Relaxed structures: Y5AgIn4

In Y5AgIn4, one In atom in 16 (14-fold site) was replaced by Ge or Cd. All runs used one cell of 40 atoms, in which the atoms and the lattice relaxed.

Y5AgIn4 (P4/mmm), relaxed in r2SCAN:
{"group": "P4/mmm", "cell": {"a": 3.6, "c": 20.035}, "sites": [["Ag", "1d", 0.5, 0.5, 0.5], ["In", "2h", 0.5, 0.5, 0.1028], ["In", "2h", 0.5, 0.5, 0.3085], ["Y", "1a", 0, 0, 0], ["Y", "2g", 0, 0, 0.2052], ["Y", "2g", 0, 0, 0.4087]]}

Y5AgIn4 (P4/mmm), relaxed in PBEsol:
{"group": "P4/mmm", "cell": {"a": 3.552, "c": 19.829}, "sites": [["Ag", "1d", 0.5, 0.5, 0.5], ["In", "2h", 0.5, 0.5, 0.1027], ["In", "2h", 0.5, 0.5, 0.3082], ["Y", "1a", 0, 0, 0], ["Y", "2g", 0, 0, 0.2051], ["Y", "2g", 0, 0, 0.4086]]}

Y5AgIn4 (P4/mmm), relaxed in r2SCAN+D3(BJ)-ATM:
{"group": "P4/mmm", "cell": {"a": 3.582, "c": 19.976}, "sites": [["Ag", "1d", 0.5, 0.5, 0.5], ["In", "2h", 0.5, 0.5, 0.1028], ["In", "2h", 0.5, 0.5, 0.3085], ["Y", "1a", 0, 0, 0], ["Y", "2g", 0, 0, 0.2053], ["Y", "2g", 0, 0, 0.4087]]}

Ge substituting for In (14-fold site) in Y5AgIn4 (P4/mmm), 1 in 16, relaxed in r2SCAN:
{"group": "I4mm", "cell": {"a": 7.192, "c": 39.811}, "sites": [["Ag", "2a", 0, 0, 0.504], ["Ag", "2a", 0, 0, 0.9948], ["Ag", "4b", 0, 0.5, 0.4986], ["Ge", "2a", 0, 0, 0.4042], ["In", "2a", 0, 0, 0.096], ["In", "2a", 0, 0, 0.1988], ["In", "2a", 0, 0, 0.3014], ["In", "2a", 0, 0, 0.5945], ["In", "2a", 0, 0, 0.6989], ["In", "2a", 0, 0, 0.8034], ["In", "2a", 0, 0, 0.9046], ["In", "4b", 0, 0.5, 0.0953], ["In", "4b", 0, 0.5, 0.1989], ["In", "4b", 0, 0.5, 0.3024], ["In", "4b", 0, 0.5, 0.4044], ["Y", "8c", 0.2432, 0.2432, 0.4529], ["Y", "8c", 0.2443, 0.2443, 0.3542], ["Y", "8c", 0.2464, 0.2464, 0.0449], ["Y", "8c", 0.2491, 0.2491, 0.6474], ["Y", "8c", 0.2493, 0.2493, 0.7506]]}

Ge substituting for In (14-fold site) in Y5AgIn4 (P4/mmm), 1 in 16, relaxed in PBEsol:
{"group": "I4mm", "cell": {"a": 7.088, "c": 39.466}, "sites": [["Ag", "2a", 0, 0, 0.5039], ["Ag", "2a", 0, 0, 0.9948], ["Ag", "4b", 0, 0.5, 0.4987], ["Ge", "2a", 0, 0, 0.4039], ["In", "2a", 0, 0, 0.0963], ["In", "2a", 0, 0, 0.1989], ["In", "2a", 0, 0, 0.3011], ["In", "2a", 0, 0, 0.5947], ["In", "2a", 0, 0, 0.699], ["In", "2a", 0, 0, 0.8033], ["In", "2a", 0, 0, 0.9044], ["In", "4b", 0, 0.5, 0.0956], ["In", "4b", 0, 0.5, 0.1991], ["In", "4b", 0, 0.5, 0.3023], ["In", "4b", 0, 0.5, 0.4042], ["Y", "8c", 0.2429, 0.2429, 0.4528], ["Y", "8c", 0.2447, 0.2447, 0.3539], ["Y", "8c", 0.2462, 0.2462, 0.045], ["Y", "8c", 0.2491, 0.2491, 0.7507], ["Y", "8c", 0.2491, 0.2491, 0.6476]]}

Ge substituting for In (14-fold site) in Y5AgIn4 (P4/mmm), 1 in 16, relaxed in r2SCAN+D3(BJ)-ATM:
{"group": "I4mm", "cell": {"a": 7.156, "c": 39.696}, "sites": [["Ag", "2a", 0, 0, 0.5039], ["Ag", "2a", 0, 0, 0.9948], ["Ag", "4b", 0, 0.5, 0.4986], ["Ge", "2a", 0, 0, 0.4042], ["In", "2a", 0, 0, 0.096], ["In", "2a", 0, 0, 0.1988], ["In", "2a", 0, 0, 0.3014], ["In", "2a", 0, 0, 0.5945], ["In", "2a", 0, 0, 0.6989], ["In", "2a", 0, 0, 0.8034], ["In", "2a", 0, 0, 0.9046], ["In", "4b", 0, 0.5, 0.0953], ["In", "4b", 0, 0.5, 0.1989], ["In", "4b", 0, 0.5, 0.3024], ["In", "4b", 0, 0.5, 0.4044], ["Y", "8c", 0.2431, 0.2431, 0.4529], ["Y", "8c", 0.2444, 0.2444, 0.3542], ["Y", "8c", 0.2462, 0.2462, 0.0449], ["Y", "8c", 0.2491, 0.2491, 0.6474], ["Y", "8c", 0.2493, 0.2493, 0.7507]]}

Cd substituting for In (14-fold site) in Y5AgIn4 (P4/mmm), 1 in 16, relaxed in r2SCAN:
{"group": "I4mm", "cell": {"a": 7.216, "c": 39.891}, "sites": [["Ag", "2a", 0, 0, 0.4984], ["Ag", "2a", 0, 0, 0.9999], ["Ag", "4b", 0, 0.5, 0.4996], ["Cd", "2a", 0, 0, 0.4044], ["In", "2a", 0, 0, 0.0956], ["In", "2a", 0, 0, 0.1988], ["In", "2a", 0, 0, 0.3023], ["In", "2a", 0, 0, 0.596], ["In", "2a", 0, 0, 0.6989], ["In", "2a", 0, 0, 0.8016], ["In", "2a", 0, 0, 0.9045], ["In", "4b", 0, 0.5, 0.0957], ["In", "4b", 0, 0.5, 0.1987], ["In", "4b", 0, 0.5, 0.3017], ["In", "4b", 0, 0.5, 0.4042], ["Y", "8c", 0.2494, 0.2494, 0.454], ["Y", "8c", 0.2495, 0.2495, 0.5453], ["Y", "8c", 0.2496, 0.2496, 0.2502], ["Y", "8c", 0.2496, 0.2496, 0.853], ["Y", "8c", 0.2497, 0.2497, 0.1473]]}

Cd substituting for In (14-fold site) in Y5AgIn4 (P4/mmm), 1 in 16, relaxed in PBEsol:
{"group": "I4mm", "cell": {"a": 7.106, "c": 39.586}, "sites": [["Ag", "2a", 0, 0, 0.4987], ["Ag", "2a", 0, 0, 0.9999], ["Ag", "4b", 0, 0.5, 0.4996], ["Cd", "2a", 0, 0, 0.4041], ["In", "2a", 0, 0, 0.0958], ["In", "2a", 0, 0, 0.1989], ["In", "2a", 0, 0, 0.3021], ["In", "2a", 0, 0, 0.5962], ["In", "2a", 0, 0, 0.6989], ["In", "2a", 0, 0, 0.8015], ["In", "2a", 0, 0, 0.9043], ["In", "4b", 0, 0.5, 0.0959], ["In", "4b", 0, 0.5, 0.1988], ["In", "4b", 0, 0.5, 0.3016], ["In", "4b", 0, 0.5, 0.404], ["Y", "8c", 0.2496, 0.2496, 0.2502], ["Y", "8c", 0.2496, 0.2496, 0.5455], ["Y", "8c", 0.2496, 0.2496, 0.454], ["Y", "8c", 0.2497, 0.2497, 0.8529], ["Y", "8c", 0.2498, 0.2498, 0.1475]]}

Cd substituting for In (14-fold site) in Y5AgIn4 (P4/mmm), 1 in 16, relaxed in r2SCAN+D3(BJ)-ATM:
{"group": "I4mm", "cell": {"a": 7.177, "c": 39.8}, "sites": [["Ag", "2a", 0, 0, 0.4984], ["Ag", "2a", 0, 0, 0.9999], ["Ag", "4b", 0, 0.5, 0.4996], ["Cd", "2a", 0, 0, 0.4044], ["In", "2a", 0, 0, 0.0956], ["In", "2a", 0, 0, 0.1989], ["In", "2a", 0, 0, 0.3022], ["In", "2a", 0, 0, 0.596], ["In", "2a", 0, 0, 0.6989], ["In", "2a", 0, 0, 0.8016], ["In", "2a", 0, 0, 0.9045], ["In", "4b", 0, 0.5, 0.0957], ["In", "4b", 0, 0.5, 0.1987], ["In", "4b", 0, 0.5, 0.3016], ["In", "4b", 0, 0.5, 0.4041], ["Y", "8c", 0.2495, 0.2495, 0.5453], ["Y", "8c", 0.2495, 0.2495, 0.4541], ["Y", "8c", 0.2496, 0.2496, 0.2502], ["Y", "8c", 0.2497, 0.2497, 0.853], ["Y", "8c", 0.2497, 0.2497, 0.1474]]}
